Orthorhombic Na2ScNiF7 from first principles

The starting structure is that of Na2MgScF7 (Imma), with Mg replaced by Ni.

VASP relaxed the atoms and the lattice in PBE+U, with PBE PAW potentials (F, Na_pv, Sc_sv, Ni_pv), a 520 eV cutoff, Gaussian smearing of 0.05 eV, U = 6.2 eV on Ni d and 4×4×4 k-points along the computed cell's own vectors. r2SCAN was run once at that geometry, with no U, from the same starting spins. The spins are collinear and spin–orbit coupling is left out, so no moment has an orbital part. An atom's moment is the part within a sphere round it, so the atoms' moments needn't add up to the cell's. In a test, such moments on V to Ni lay typically 0.2 to 0.4 μB from measured ordered moments. In a test, a search of spin orders like the one below ended with antiparallel spins for three in four known antiferromagnets, and with parallel ones for seven in eight ferromagnets.

Computing times, on virtual CPUs of a shared server
Method | k-points | Work | Runs | Total CPU time
PBE+U (VASP) | 4×4×4 | 1 cell of 22 atoms, relaxed | 5 | 4.5 h
r2SCAN (VASP) | 4×4×4 | 1 cell of 22 atoms, fixed geometry | 1 | 98 min
A total includes any relaxation, mostly from another method's geometry, and further runs for band edges, spin states, other properties or references, whose cells and meshes can differ.

The PBE+U formation energy is against the pure elements, each relaxed by the same method but with no U on Ni. It includes the fitted corrections of Wang et al. (2021) that the Materials Project uses: −0.462 eV for each F and −2.541 eV for each Ni. In a test on known compounds, such values lay typically 0.05 eV per atom from measured enthalpies, and over 0.18 in one case of ten. It doesn't show whether the crystal is stable against other compounds.

The crystal is orthorhombic (Imma). Its 22-atom cell in extended XYZ format, in Å:
22
Lattice="-3.7117 5.29 3.8175 3.7117 -5.29 3.8175 3.7117 5.29 -3.8175" pbc="T T T"
F 3.712 1.004 1.794
F 3.712 4.286 1.794
F 5.24 1.244 -0.486
F 2.184 4.046 -0.486
F 1.528 -1.244 3.332
F 2.184 1.244 -0.486
F 1.528 4.046 4.303
F 2.184 6.534 0.486
F 1.528 1.244 4.303
F -1.528 4.046 4.303
F 3.712 -2.645 2.567
F 0 4.286 2.024
F 0 1.004 2.024
F 0 7.935 1.25
Na 0 5.29 0
Na 0 0 0
Na 1.856 2.645 1.909
Na -1.856 2.645 1.909
Sc 3.712 0 0
Sc 0 0 3.817
Ni 1.856 2.645 -1.909
Ni 1.856 -2.645 1.909

Spin moments in μB, in the same order of atoms:
PBE+U: 0.00 0.00 −0.02 0.02 −0.02 0.02 0.02 −0.02 0.02 −0.02 0.00 0.00 0.00 0.00 0.00 0.00 0.00 0.00 0.00 0.00 1.84 −1.84
r2SCAN: 0.00 0.00 −0.03 0.03 −0.03 0.03 0.03 −0.03 0.03 −0.03 0.00 0.00 0.00 0.00 0.00 0.00 0.00 0.00 0.00 0.00 1.76 −1.76

Net spin moment of the 22-atom cell: PBE+U gives 0.00 μB, r2SCAN gives 0.00 μB
Formation energy: PBE+U gives −3.311 eV/atom
Volume: PBE+U gives 13.63 Å³ per atom

In PBE+U the state given has antiparallel spins that cancel, and a gap at the computed k-points. Its spins started with sizes of 3 μB on Ni. The crystal was first relaxed from a start with parallel spins, and one other pattern of signs was then tried at that geometry. That lay 7 meV per atom of Ni below the first state, so it was relaxed in its turn and is the one given. The first had parallel spins, with a net moment of 4.00 μB for this cell. So small a difference leaves the true order open. The relaxation kept the symmetry of the atoms and their starting spins. Any distortions of under 0.02 Å were then averaged out.